Relaxed structures: Fe2IrAl3

In Fe2IrAl3, a fraction x of the Ir atoms was replaced by Ru. Every composition used one cell of 12 atoms with 2 of these sites, and the atoms and the lattice relaxed.

Fe2IrAl3 (P4/mmm), spin-polarized, relaxed in HSE06 (doubtful):
{"group": "P4/mmm", "cell": {"a": 3.035, "c": 8.571}, "sites": [["Al", "1d", 0.5, 0.5, 0.5], ["Al", "2h", 0.5, 0.5, 0.1737], ["Fe", "2g", 0, 0, 0.3429], ["Ir", "1a", 0, 0, 0]]}

Fe4RuIrAl6 (I4/mmm), spin-polarized, unstable to distortion according to a learned potential, relaxed in r2SCAN (doubtful):
{"group": "I4/mmm", "cell": {"a": 4.271, "c": 16.666}, "sites": [["Al", "4d", 0, 0.5, 0.25], ["Al", "8g", 0, 0.5, 0.0869], ["Fe", "4e", 0, 0, 0.1746], ["Fe", "4e", 0, 0, 0.3249], ["Ir", "2b", 0, 0, 0.5], ["Ru", "2a", 0, 0, 0]]}

Fe4RuIrAl6 (I4/mmm), spin-polarized, unstable to distortion according to a learned potential, relaxed in HSE06 (doubtful):
{"group": "I4/mmm", "cell": {"a": 4.325, "c": 16.975}, "sites": [["Al", "4d", 0, 0.5, 0.25], ["Al", "8g", 0, 0.5, 0.0837], ["Fe", "4e", 0, 0, 0.1699], ["Fe", "4e", 0, 0, 0.3293], ["Ir", "2b", 0, 0, 0.5], ["Ru", "2a", 0, 0, 0]]}

Fe2RuAl3 (P4/mmm), spin-polarized, relaxed in HSE06 (doubtful):
{"group": "P4/mmm", "cell": {"a": 3.081, "c": 8.388}, "sites": [["Al", "1d", 0.5, 0.5, 0.5], ["Al", "2h", 0.5, 0.5, 0.1625], ["Fe", "2g", 0, 0, 0.3393], ["Ru", "1a", 0, 0, 0]]}
